Relaxed structures: Ti2NbCo4Ge4

Biaxial strain was applied to Ti2NbCo4Ge4 in the (010) plane. Positive strain is tensile. Indices refer to the conventional cell of the ordered crystal (Immm). The atoms and the rest of the lattice relaxed, so that the only stress is the imposed one.

Ti2NbCo4Ge4 (Immm), -0.75% biaxial strain in the (010) plane, relaxed in r2SCAN (VASP):
{"group": "Immm", "cell": {"a": 3.662, "b": 6.539, "c": 12.311}, "sites": [["Co", "8l", 0, 0.2986, 0.3226], ["Ge", "4h", 0, 0.1979, 0.5], ["Ge", "4i", 0, 0, 0.2173], ["Nb", "2a", 0, 0, 0], ["Ti", "4j", 0, 0.5, 0.1267]]}

Ti2NbCo4Ge4 (Immm), -0.75% biaxial strain in the (010) plane, relaxed in PBEsol (VASP):
{"group": "Immm", "cell": {"a": 3.645, "b": 6.514, "c": 12.26}, "sites": [["Co", "8l", 0, 0.2991, 0.3228], ["Ge", "4h", 0, 0.1975, 0.5], ["Ge", "4i", 0, 0, 0.2178], ["Nb", "2a", 0, 0, 0], ["Ti", "4j", 0, 0.5, 0.1261]]}

Ti2NbCo4Ge4 (Immm), +0.75% biaxial strain in the (010) plane, relaxed in r2SCAN (VASP):
{"group": "Immm", "cell": {"a": 3.718, "b": 6.462, "c": 12.497}, "sites": [["Co", "8l", 0, 0.2983, 0.3229], ["Ge", "4h", 0, 0.1987, 0.5], ["Ge", "4i", 0, 0, 0.2166], ["Nb", "2a", 0, 0, 0], ["Ti", "4j", 0, 0.5, 0.1278]]}

Ti2NbCo4Ge4 (Immm), +0.75% biaxial strain in the (010) plane, relaxed in PBEsol (VASP):
{"group": "Immm", "cell": {"a": 3.7, "b": 6.433, "c": 12.445}, "sites": [["Co", "8l", 0, 0.2989, 0.3231], ["Ge", "4h", 0, 0.1984, 0.5], ["Ge", "4i", 0, 0, 0.2171], ["Nb", "2a", 0, 0, 0], ["Ti", "4j", 0, 0.5, 0.127]]}

Ti2NbCo4Ge4 (Immm), +1.5% biaxial strain in the (010) plane, relaxed in r2SCAN (VASP):
{"group": "Immm", "cell": {"a": 3.745, "b": 6.422, "c": 12.59}, "sites": [["Co", "8l", 0, 0.298, 0.3229], ["Ge", "4h", 0, 0.1991, 0.5], ["Ge", "4i", 0, 0, 0.2161], ["Nb", "2a", 0, 0, 0], ["Ti", "4j", 0, 0.5, 0.1284]]}

Ti2NbCo4Ge4 (Immm), +1.5% biaxial strain in the (010) plane, relaxed in PBEsol (VASP):
{"group": "Immm", "cell": {"a": 3.728, "b": 6.392, "c": 12.538}, "sites": [["Co", "8l", 0, 0.2986, 0.3232], ["Ge", "4h", 0, 0.1989, 0.5], ["Ge", "4i", 0, 0, 0.2166], ["Nb", "2a", 0, 0, 0], ["Ti", "4j", 0, 0.5, 0.1275]]}

Ti2NbCo4Ge4 (Immm), +1.5% biaxial strain in the (010) plane, other dimensions held, relaxed in r2SCAN (VASP):
{"group": "Immm", "cell": {"a": 3.745, "b": 6.5, "c": 12.59}, "sites": [["Co", "8l", 0, 0.2982, 0.3227], ["Ge", "4h", 0, 0.1992, 0.5], ["Ge", "4i", 0, 0, 0.2165], ["Nb", "2a", 0, 0, 0], ["Ti", "4j", 0, 0.5, 0.1283]]}

Ti2NbCo4Ge4 (Immm), +1.5% biaxial strain in the (010) plane, other dimensions held, relaxed in PBEsol (VASP):
{"group": "Immm", "cell": {"a": 3.728, "b": 6.473, "c": 12.538}, "sites": [["Co", "8l", 0, 0.2988, 0.3229], ["Ge", "4h", 0, 0.1989, 0.5], ["Ge", "4i", 0, 0, 0.217], ["Nb", "2a", 0, 0, 0], ["Ti", "4j", 0, 0.5, 0.1274]]}
